Relaxed structures: Sr4Ca3Au2

One point defect at a time was put into Sr4Ca3Au2: Sr vacancy (15-fold site); N interstitial. The perfect cell has 27 atoms. Its lattice was held, and the atoms relaxed.

Sr4Ca3Au2 (C2/m), relaxed in PBEsol:
{"group": "C2/m", "cell": {"a": 18.253, "b": 4.146, "c": 9.94, "beta": 115.13}, "sites": [["Au", "4i", 0.105, 0.5, 0.9304], ["Ca", "2a", 0, 0, 0], ["Ca", "4i", 0.0729, 0, 0.6989], ["Sr", "4i", 0.1275, 0.5, 0.3855], ["Sr", "4i", 0.2305, 0, 0.1467]]}

A neutral Sr vacancy (15-fold site) in Sr4Ca3Au2 (C2/m), 27-atom cell, relaxed in r2SCAN:
26
Lattice="-4.2646 0 9.2291 -9.288 -6.282 -0.0071 9.288 -6.282 0.0071" pbc="T T T"
Ca 0.01 -4.118 0.026
Ca 0.01 -0.07 0.026
Au -2.215 -10.51 0.656
Au -2.215 -6.242 0.656
Au -2.359 -2.094 0.668
Sr 3.605 -8.376 1.334
Sr -5.615 -6.242 1.32
Sr 3.673 -4.228 1.328
Ca -2.664 -8.376 2.742
Ca 6.674 -6.308 2.767
Ca -2.614 -4.162 2.76
Sr 0.61 -10.493 3.545
Sr 0.61 -6.259 3.545
Sr 0.849 -2.094 3.635
Sr -4.988 -10.534 5.624
Sr -4.988 -6.218 5.624
Ca -1.695 -8.376 6.454
Ca -10.936 -6.358 6.48
Ca -1.648 -4.112 6.488
Sr -7.854 -8.376 7.899
Sr 1.382 -6.31 7.86
Sr -7.906 -4.16 7.853
Au -2.013 -10.492 8.547
Au -2.013 -6.26 8.547
Au -1.896 -2.094 8.698
Ca -4.266 -8.376 9.216

A neutral Sr vacancy (15-fold site) in Sr4Ca3Au2 (C2/m), 27-atom cell, relaxed in PBEsol:
26
Lattice="-4.2094 0 9.0047 -9.1265 -6.2197 0.0122 9.1265 -6.2197 -0.0122" pbc="T T T"
Ca 0.006 -4.048 0.008
Ca 0.006 -0.098 0.008
Au -2.323 -2.073 0.645
Au -2.14 -10.419 0.657
Au -2.14 -6.167 0.657
Sr 3.543 -8.293 1.292
Sr -5.507 -6.167 1.327
Sr 3.62 -4.199 1.315
Ca -2.646 -8.293 2.691
Ca 6.534 -6.26 2.708
Ca -2.593 -4.106 2.72
Sr 0.558 -10.393 3.364
Sr 0.558 -6.193 3.364
Sr 0.822 -2.073 3.501
Sr -4.88 -10.41 5.571
Sr -4.88 -6.176 5.571
Ca -1.651 -8.293 6.282
Ca -10.742 -6.31 6.332
Ca -1.615 -4.056 6.32
Sr 1.329 -6.239 7.634
Sr -7.797 -4.127 7.646
Sr -7.743 -8.293 7.73
Au -2.029 -10.396 8.333
Au -2.029 -6.19 8.333
Au -1.871 -2.073 8.516
Ca -4.211 -8.293 8.985

A neutral N interstitial in Sr4Ca3Au2 (C2/m), 27-atom cell, relaxed in r2SCAN:
28
Lattice="-4.2646 0 9.2291 -9.288 -6.282 -0.0071 9.288 -6.282 0.0071" pbc="T T T"
Ca -0.027 -4.167 0.037
Ca -0.027 -0.021 0.037
Ca 0.027 -8.376 0.056
Au -2.328 -10.528 0.557
Au -2.328 -6.224 0.557
Au -2.303 -2.094 0.648
Sr 3.644 -8.376 1.222
Sr -5.649 -6.141 1.301
Sr 3.639 -4.329 1.308
Ca -2.685 -8.376 2.641
Ca 6.7 -6.285 2.786
Ca -2.588 -4.185 2.779
Sr 0.891 -2.094 3.639
Sr 0.794 -10.256 3.942
Sr 0.794 -6.496 3.942
Sr -5.525 -2.094 5.536
N 1.1 -8.376 5.738
Sr -4.762 -10.431 5.774
Sr -4.762 -6.321 5.774
Ca -1.247 -8.376 6.316
Ca -11.002 -6.446 6.506
Ca -1.714 -4.024 6.513
Sr 1.385 -6.421 7.687
Sr -7.904 -4.049 7.68
Sr -7.893 -8.376 7.883
Au -2.073 -10.451 8.386
Au -2.073 -6.301 8.386
Au -1.967 -2.094 8.796

A neutral N interstitial in Sr4Ca3Au2 (C2/m), 27-atom cell, relaxed in PBEsol:
28
Lattice="-4.2094 0 9.0047 -9.1265 -6.2197 0.0122 9.1265 -6.2197 -0.0122" pbc="T T T"
Ca -0.02 -4.133 0.037
Ca -0.02 -0.014 0.037
Ca 0.018 -8.293 0.071
Au -2.275 -10.416 0.538
Au -2.275 -6.17 0.538
Au -2.231 -2.073 0.652
Sr 3.596 -8.293 1.197
Sr -5.537 -6.082 1.294
Sr 3.589 -4.284 1.282
Ca -2.658 -8.293 2.599
Ca 6.565 -6.208 2.717
Ca -2.561 -4.158 2.73
Sr 0.828 -2.073 3.464
Sr 0.787 -10.152 3.79
Sr 0.787 -6.434 3.79
Sr -5.423 -2.073 5.444
N 1.077 -8.293 5.542
Sr -4.703 -10.33 5.697
Sr -4.703 -6.256 5.697
Ca -1.247 -8.293 6.135
Ca -1.68 -3.99 6.339
Ca -10.806 -6.377 6.351
Sr 1.334 -6.347 7.499
Sr -7.793 -4.019 7.511
Sr -7.793 -8.293 7.68
Au -2.074 -10.344 8.183
Au -2.074 -6.242 8.183
Au -1.963 -2.073 8.593
